BaAl2ZrSe6 (I-42m)

This crystal was modelled from SrAl2ZrO6 (I-42m; itself made from LaAlO3 by substitution) by replacing Sr by Ba, then replacing O by Se.

VASP relaxed the cell in PBE, with PBE PAW potentials (Al, Se, Zr_sv, Ba_sv), a 520 eV cutoff, Gaussian smearing of 0.02 eV. A copy was also relaxed with the machine-learned potential SevenNet-l3i5.

Computing times, on virtual CPUs of a shared server
Method | k-points | One run
PBE (VASP) | 6×6×6 | 4.2 min on 1 CPU
SCAN (VASP) | 6×6×6 | 7.3 min on 2 CPUs
SevenNet-l3i5 | n/a | under 1 s on 1 CPU
One run is the wall time to compute the 10-atom cell from scratch, at fixed geometry with those k-points, plus any analysis of its bands, orbitals and charges, which differs between methods.

A machine-learned potential finds that this structure, once disturbed, distorts and gains at least 188 meV per atom.

Property | PBE | SevenNet-l3i5
Formation energy (eV/atom) | −0.958 | −0.960
Volume per atom (Å³) | 23.90 | 24.03

It has no band gap in PBE.

At 0 K, SevenNet-l3i5 finds it unstable, with imaginary vibration at the zone centre (down to 152i cm⁻¹).

The crystal is tetragonal (I-42m). Its primitive cell in fractional coordinates:
a, b, c = 7.064, 7.064, 7.064 Å; α, β, γ = 122.53°, 122.53°, 85.67°
Se 0.6139 0.6139 0.6458
Se 0.968 0.968 0.3542
Se 0.032 0.3861 0
Se 0.3861 0.032 0
Se 0.5 0 0.5
Se 0 0.5 0.5
Al 0.75 0.25 0.5
Al 0.25 0.75 0.5
Ba 0.5 0.5 0
Zr 0 0 0

Zr has 8 Se at 2.75 to 3.40 Å; Al has 6 Se at 2.54 to 2.59 Å.